Cubic Eu4Rh7Pb6 from first principles

The starting structure is that of Er4Rh7Ge6 (Im-3m), with Er replaced by Eu, and Ge replaced by Pb.

Method
VASP relaxed the atoms and the lattice in PBE+U, with PBE PAW potentials (Rh_pv, Eu, Pb_d), a 520 eV cutoff, Gaussian smearing of 0.1 eV, U = 6 eV on Eu f and 4×4×4 k-points along the computed cell's own vectors. The spins are collinear and spin–orbit coupling is left out, so no moment has an orbital part. An atom's moment is the part within a sphere round it, so the atoms' moments needn't add up to the cell's. In a test, a search of spin orders like the one below ended with antiparallel spins for three in four known antiferromagnets, and with parallel ones for seven in eight ferromagnets.

Computing times, on virtual CPUs of a shared Intel Xeon server
Method | k-points | Work | Runs | Total CPU time
PBE+U (VASP) | 4×4×4 | 1 cell of 17 atoms, relaxed | 4 | 29 h
A total includes any relaxation, mostly from another method's geometry, and further runs for band edges, spin states, other properties or references, whose cells and meshes can differ.

The PBE+U formation energy is against the pure elements, each relaxed by the same method, and has no fitted corrections. In a test on known compounds, such values lay typically 0.05 eV per atom from measured enthalpies, and over 0.18 in one case of ten. It doesn't show whether the crystal is stable against other compounds.

Structure
The crystal is cubic (Im-3m). Its 17-atom cell in extended XYZ format, in Å:
17
Lattice="-4.5737 4.5737 4.5737 4.5737 -4.5737 4.5737 4.5737 4.5737 -4.5737" pbc="T T T"
Rh 0 4.574 2.287
Rh 0 2.287 4.574
Rh 2.287 4.574 0
Rh 4.574 2.287 0
Rh 4.574 0 2.287
Rh 2.287 0 4.574
Rh 0 0 0
Eu 2.287 2.287 -2.287
Eu 2.287 -2.287 2.287
Eu -2.287 2.287 2.287
Eu 2.287 2.287 2.287
Pb 0 0 6.227
Pb 0 2.921 0
Pb 2.921 0 0
Pb 0 0 2.921
Pb 0 6.227 0
Pb 6.227 0 0

Spin moments in μB, in the same order of atoms:
PBE+U: −0.04 −0.04 −0.04 −0.04 −0.04 −0.04 0.02 6.72 6.72 6.72 6.72 0.01 0.01 0.01 0.01 0.01 0.01

Results
Net spin moment of the 17-atom cell: PBE+U gives 28.30 μB
Formation energy: PBE+U gives −0.297 eV/atom
Volume: PBE+U gives 22.51 Å³ per atom

In PBE+U the state given has parallel spins, and no gap or one of under 0.1 eV. Its spins started with sizes of 7 μB on Eu. The crystal was first relaxed from a start with parallel spins, and two other patterns of signs were then tried at that geometry. The first state is the one given. The nearest other had antiparallel spins that don't cancel, with a net moment of 14.16 μB for this cell, and lay within 1 meV per atom of Eu of it, above or below. So small a difference leaves the true order open. The relaxation kept the symmetry of the atoms and their starting spins. Any distortions of under 0.02 Å were then averaged out.